Orthorhombic Mg7Pt2Au2 from first principles

The starting structure is a calculated one from the Alexandria database (agm005570981).

Method
We optimised the atoms and lattice with plane-wave r2SCAN in our DFT code, keeping the symmetry. For comparison we relaxed it with PBEsol (our DFT code) and the machine-learned potential PET-MAD-S 1.6.

Computing times, on virtual CPUs of a shared Intel Xeon server
Method | k-points | One run
r2SCAN (our DFT code) | 7×7×7 | 1.8 min on 4 CPUs
r2SCAN (VASP) | 7×7×7 | not given
PBEsol (our DFT code) | 7×7×7 | 60 s on 6 CPUs
r2SCAN+D3(BJ) (our DFT code) | 7×7×7 | 2.4 min on 2 CPUs
HSE06 (our DFT code) | 7×7×7 | 9.5 min on 12 CPUs
HSE12 (our DFT code) | 7×7×7 | 3.3 min on 12 CPUs
PET-MAD-S 1.6 | n/a | under 1 s on 1 CPU
One run is the wall time to compute the 11-atom cell from scratch, at fixed geometry with those k-points, plus any analysis of its bands, orbitals and charges, which differs between methods.

The density of states is a broadened average over interpolated bands, and can be 20% or more from the value at the Fermi level itself.

Structure
The crystal is orthorhombic (Imm2). Its primitive cell in POSCAR format:
Mg7Pt2Au2
1.0
-4.2956 0 0
0 0 -7.422
2.1478 -6.2647 -3.711
Mg Pt Au
7 2 2
Direct
0 0.0008 0
0.1402 0.2155 0.2803
0.8598 0.4958 0.7197
0.3285 0.2543 0.657
0.6715 0.9113 0.343
0.3585 0.8019 0.7169
0.6415 0.5188 0.2831
0.2077 0.6756 0.4154
0.7923 0.091 0.5846
0 0.6377 0
0.5 0.3053 0

Properties
Property | Method and value
Formation energy (eV/atom) | r2SCAN gives −0.639, PBEsol gives −0.586, PET-MAD-S 1.6 gives −0.652
Bulk modulus (GPa) | PET-MAD-S 1.6 gives 72
Density of states within 0.4 eV of E_F (states/eV per atom) | r2SCAN gives 0.30, PBEsol gives 0.32

Stability
At 0 K, PET-MAD-S 1.6 finds no imaginary vibration in a supercell of 22 atoms.